Relaxed structures: Ga4SbAs3

One point defect at a time was put into Ga4SbAs3: Sb vacancy; Ga vacancy (site 4 of 4). The perfect cell has 32 atoms. Its lattice was held, and the atoms relaxed.

A neutral Sb vacancy in Ga4SbAs3 (P3m1), 32-atom cell, spin-polarized, relaxed in PBEsol (VASP):
{"group": "P3m1", "cell": {"a": 8.149, "c": 13.426}, "sites": [["As", "1a", 0, 0, 0.1942], ["As", "1c", "2/3", "1/3", 0.4303], ["As", "1c", "2/3", "1/3", 0.941], ["As", "3d", 0.1647, 0.3293, 0.9435], ["As", "3d", 0.172, 0.344, 0.4334], ["As", "3d", 0.5004, 0.0009, 0.186], ["Ga", "1a", 0, 0, 0.0103], ["Ga", "1a", 0, 0, 0.4475], ["Ga", "1c", "2/3", "1/3", 0.2461], ["Ga", "1c", "2/3", "1/3", 0.756], ["Ga", "3d", 0.1377, 0.2753, 0.759], ["Ga", "3d", 0.1689, 0.3378, 0.2471], ["Ga", "3d", 0.5006, 0.0012, 0.0004], ["Ga", "3d", 0.5039, 0.0077, 0.4975], ["Sb", "3d", 0.0113, 0.5056, 0.6934]]}

A neutral Ga vacancy (site 4 of 4) in Ga4SbAs3 (P3m1), 32-atom cell, spin-polarized, relaxed in PBEsol (VASP):
{"group": "P3m1", "cell": {"a": 8.149, "c": 13.426}, "sites": [["As", "1a", 0, 0, 0.4295], ["As", "1a", 0, 0, 0.925], ["As", "1b", "1/3", "2/3", 0.186], ["As", "3d", 0.3322, 0.1661, 0.1862], ["As", "3d", 0.5014, 0.0028, 0.4328], ["As", "3d", 0.5014, 0.0029, 0.9431], ["Ga", "1a", 0, 0, 0.2456], ["Ga", "1b", "1/3", "2/3", 0.4885], ["Ga", "1b", "1/3", "2/3", 0.9995], ["Ga", "3d", 0.3213, 0.1606, 0], ["Ga", "3d", 0.3306, 0.1653, 0.495], ["Ga", "3d", 0.5002, 0.0005, 0.2466], ["Ga", "3d", 0.5067, 0.0134, 0.7591], ["Sb", "1b", "1/3", "2/3", 0.6867], ["Sb", "3d", 0.277, 0.1385, 0.6935]]}
